Relaxed structures: Pd3Au4Cu

One point defect at a time was put into Pd3Au4Cu: Cu vacancy; Pd vacancy (next to 8 Au and 4 Pd); Au vacancy (next to 4 Au, 3 Cu and 5 Pd). The perfect cell has 32 atoms. Its lattice was held, and the atoms relaxed.

A neutral Cu vacancy in Pd3Au4Cu (C2/m), 32-atom cell, relaxed in r2SCAN:
{"group": "C2/m", "cell": {"a": 16.156, "b": 8.11, "c": 8.713, "beta": 117.59}, "sites": [["Au", "4i", 0.0607, 0, 0.7519], ["Au", "4i", 0.0608, 0.5, 0.7498], ["Au", "4i", 0.1838, 0, 0.2466], ["Au", "4i", 0.1852, 0.5, 0.2485], ["Au", "8j", 0.0605, 0.2485, 0.2476], ["Au", "8j", 0.1851, 0.2498, 0.748], ["Cu", "2b", 0, 0.5, 0], ["Cu", "4h", 0, 0.249, 0.5], ["Pd", "4f", 0.25, 0.25, 0.5], ["Pd", "4i", 0.1221, 0, 0.4994], ["Pd", "4i", 0.1223, 0.5, 0.501], ["Pd", "4i", 0.2491, 0, 0.0002], ["Pd", "8j", 0.123, 0.2511, 0.001]]}

A neutral Cu vacancy in Pd3Au4Cu (C2/m), 32-atom cell, relaxed in PBEsol:
{"group": "C2/m", "cell": {"a": 15.904, "b": 7.978, "c": 8.713, "beta": 117.11}, "sites": [["Au", "4i", 0.0609, 0.5, 0.7518], ["Au", "4i", 0.061, 0, 0.7497], ["Au", "4i", 0.1842, 0.5, 0.2469], ["Au", "4i", 0.1855, 0, 0.2486], ["Au", "8j", 0.0608, 0.2514, 0.2477], ["Au", "8j", 0.1855, 0.2502, 0.7483], ["Cu", "2a", 0, 0, 0], ["Cu", "4h", 0, 0.2508, 0.5], ["Pd", "4f", 0.25, 0.25, 0.5], ["Pd", "4i", 0.1221, 0.5, 0.4993], ["Pd", "4i", 0.1224, 0, 0.5008], ["Pd", "4i", 0.2493, 0.5, 0.0001], ["Pd", "8j", 0.1228, 0.2495, 0.0007]]}

A neutral Pd vacancy (next to 8 Au and 4 Pd) in Pd3Au4Cu (C2/m), 32-atom cell, relaxed in r2SCAN:
{"group": "C2/m", "cell": {"a": 16.156, "b": 8.11, "c": 8.713, "beta": 117.59}, "sites": [["Au", "4i", 0.0637, 0.5, 0.7501], ["Au", "4i", 0.0638, 0, 0.7568], ["Au", "4i", 0.1861, 0, 0.2451], ["Au", "4i", 0.1886, 0.5, 0.2506], ["Au", "8j", 0.0631, 0.2456, 0.2467], ["Au", "8j", 0.1889, 0.2497, 0.7499], ["Cu", "4f", 0.25, 0.25, 0.5], ["Cu", "4i", 0.2492, 0, 0.0002], ["Pd", "2b", 0, 0.5, 0], ["Pd", "4h", 0, 0.2473, 0.5], ["Pd", "4i", 0.1274, 0, 0.4972], ["Pd", "4i", 0.1277, 0.5, 0.4987], ["Pd", "8j", 0.1271, 0.2504, 0.999]]}

A neutral Pd vacancy (next to 8 Au and 4 Pd) in Pd3Au4Cu (C2/m), 32-atom cell, relaxed in PBEsol:
{"group": "C2/m", "cell": {"a": 15.904, "b": 7.978, "c": 8.713, "beta": 117.11}, "sites": [["Au", "4i", 0.0635, 0.5, 0.7503], ["Au", "4i", 0.0636, 0, 0.7562], ["Au", "4i", 0.1863, 0, 0.2457], ["Au", "4i", 0.1884, 0.5, 0.2508], ["Au", "8j", 0.063, 0.2461, 0.247], ["Au", "8j", 0.1887, 0.2496, 0.7501], ["Cu", "4f", 0.25, 0.25, 0.5], ["Cu", "4i", 0.2495, 0, 0.0003], ["Pd", "2b", 0, 0.5, 0], ["Pd", "4h", 0, 0.2477, 0.5], ["Pd", "4i", 0.1274, 0, 0.4974], ["Pd", "4i", 0.1276, 0.5, 0.4992], ["Pd", "8j", 0.1269, 0.2499, 0.9994]]}

A neutral Au vacancy (next to 4 Au, 3 Cu and 5 Pd) in Pd3Au4Cu (C2/m), 32-atom cell, relaxed in r2SCAN:
31
Lattice="0 -8.1102 0 8.7126 0 -0.092 -3.6652 4.0551 7.1989" pbc="T T T"
Pd 0.018 -4.055 0.008
Pd 0.003 0 0.042
Au 6.079 -4.055 0.852
Au 6.054 0 0.863
Au 1.697 -6.112 0.958
Au 1.697 -1.998 0.958
Pd -0.929 -6.127 1.841
Pd 3.399 -4.055 1.789
Pd -0.929 -1.983 1.841
Pd 3.34 0 1.846
Au 5.151 -6.086 2.649
Au 5.151 -2.024 2.649
Au 0.77 -4.055 2.695
Cu 2.519 -6.079 3.551
Cu -1.821 -4.055 3.603
Cu 2.519 -2.031 3.551
Cu -1.804 0 3.586
Au 4.264 -4.055 4.421
Au -0.076 -1.981 4.407
Au 4.263 0 4.416
Au -0.076 1.981 4.407
Pd 1.637 0 5.218
Pd 1.616 -4.055 5.308
Pd -2.698 -2.034 5.371
Pd -2.698 2.034 5.371
Au 3.326 -2.024 6.199
Au -1.008 0 6.221
Au 3.326 2.024 6.199
Au -1.029 -4.055 6.276
Pd 0.675 -2.023 7.144
Pd 0.675 2.023 7.144

A neutral Au vacancy (next to 4 Au, 3 Cu and 5 Pd) in Pd3Au4Cu (C2/m), 32-atom cell, relaxed in PBEsol:
31
Lattice="0 -7.9778 0 8.7131 0 -0.02 -3.6071 3.9889 7.0866" pbc="T T T"
Pd 0.016 -3.989 0.01
Pd 0.004 0 0.036
Au 6.086 -3.989 0.889
Au 6.065 0 0.895
Au 1.705 -6.02 0.96
Au 1.705 -1.958 0.96
Pd -0.912 -6.026 1.81
Pd 3.414 -3.989 1.795
Pd -0.912 -1.951 1.81
Pd 3.366 0 1.846
Au 5.175 -5.986 2.658
Au 0.795 -3.989 2.669
Au 5.175 -1.992 2.658
Cu 2.549 -5.98 3.531
Cu -1.79 -3.989 3.545
Cu 2.549 -1.997 3.531
Cu -1.78 0 3.533
Au 4.297 -3.989 4.406
Au -0.04 -1.942 4.355
Au 4.298 0 4.402
Au -0.04 1.942 4.355
Pd 1.678 0 5.185
Pd 1.656 -3.989 5.258
Pd -2.657 -2 5.288
Pd -2.657 2 5.288
Au -0.976 -3.989 6.19
Au 3.376 -1.992 6.159
Au -0.963 0 6.155
Au 3.376 1.992 6.159
Pd 0.732 -1.991 7.068
Pd 0.732 1.991 7.068
